Computed properties of PbSnO2S (P4/mmm)

PbSnO2S was built from PbTiO2S (Pmm2; itself made from PbTiO3 by substitution) by replacing Ti by Hf, then replacing Hf by Sn.

We optimised the atoms and lattice with plane-wave PBE in GPAW, keeping the symmetry. For comparison we relaxed it with the machine-learned potential MACE-MPA-0.

Computing times, on virtual CPUs of a shared server
Method | k-points | One run
PBE (GPAW) | 8×10×10 | 3 min on 8 CPUs
MACE-MPA-0 | n/a | under 1 s on 1 CPU
One run is the wall time to compute the 5-atom cell from scratch, at fixed geometry with those k-points, plus any analysis of its bands, orbitals and charges, which differs between methods.

A machine-learned potential finds that this structure, once disturbed, distorts and gains at least 200 meV per atom. The formation energy's elemental references include the S8 molecule.

The crystal is tetragonal (P4/mmm). Its primitive cell in POSCAR format:
PbSnO2S
1.0
5.1488 0 0
0 4.121 0
0 0 4.121
O S Sn Pb
2 1 1 1
Direct
0.5 0 0.538
0.5 0.5 0.038
0 0.5 0.538
0.5 0.5 0.538
0 0 0.038

Method | Formation energy (eV/atom) | Volume per atom (Å³) | Bulk modulus (GPa)
PBE | −0.865 | 17.49 | n/a
MACE-MPA-0 | n/a | 17.84 | 82

It has no band gap in PBE.

At 0 K, MACE-MPA-0 finds it unstable, with imaginary vibration at the zone centre (down to 199i cm⁻¹).